Relaxed structures: Co2PtNi

Biaxial strain was applied to Co2PtNi in the (100) plane. Positive strain is tensile. Indices refer to the conventional cell of the ordered crystal (Amm2). On the hexagonal axes of the simpler crystal in which Co and Ni aren't told apart, (100) is of the type {0001}. The atoms and the rest of the lattice relaxed, so that the only stress is the imposed one.

Co2PtNi (Amm2), -1.5% biaxial strain in the (100) plane, spin-polarized, relaxed in PBEsol (Quantum ESPRESSO) (doubtful):
{"group": "Amm2", "cell": {"a": 4.141, "b": 5.07, "c": 8.725}, "sites": [["Co", "2a", 0, 0, 0.1615], ["Co", "2b", 0.5, 0, 0.8405], ["Co", "4e", 0.5, 0.24, 0.0802], ["Ni", "4d", 0, 0.2431, 0.9185], ["Pt", "2a", 0, 0, 0.6665], ["Pt", "2b", 0.5, 0, 0.3341]]}

Co2PtNi (Amm2), -3% biaxial strain in the (100) plane, spin-polarized, relaxed in PBEsol (Quantum ESPRESSO) (doubtful):
{"group": "Amm2", "cell": {"a": 4.188, "b": 4.993, "c": 8.592}, "sites": [["Co", "2a", 0, 0, 0.1623], ["Co", "2b", 0.5, 0, 0.8394], ["Co", "4e", 0.5, 0.2414, 0.0807], ["Ni", "4d", 0, 0.2439, 0.9183], ["Pt", "2a", 0, 0, 0.6664], ["Pt", "2b", 0.5, 0, 0.334]]}

Co2PtNi (Amm2), -4.5% biaxial strain in the (100) plane, spin-polarized, relaxed in PBEsol (Quantum ESPRESSO) (doubtful):
{"group": "Amm2", "cell": {"a": 4.233, "b": 4.915, "c": 8.459}, "sites": [["Co", "2a", 0, 0, 0.1629], ["Co", "2b", 0.5, 0, 0.8384], ["Co", "4e", 0.5, 0.2427, 0.0811], ["Ni", "4d", 0, 0.2446, 0.9181], ["Pt", "2a", 0, 0, 0.6664], ["Pt", "2b", 0.5, 0, 0.3339]]}

Co2PtNi (Amm2), -4.5% biaxial strain in the (100) plane, other dimensions held, spin-polarized, relaxed in PBEsol (Quantum ESPRESSO) (doubtful):
{"group": "Amm2", "cell": {"a": 4.098, "b": 4.915, "c": 8.459}, "sites": [["Co", "2a", 0, 0, 0.1621], ["Co", "2b", 0.5, 0, 0.8394], ["Co", "4e", 0.5, 0.2412, 0.0807], ["Ni", "4d", 0, 0.2434, 0.9184], ["Pt", "2a", 0, 0, 0.6663], ["Pt", "2b", 0.5, 0, 0.334]]}
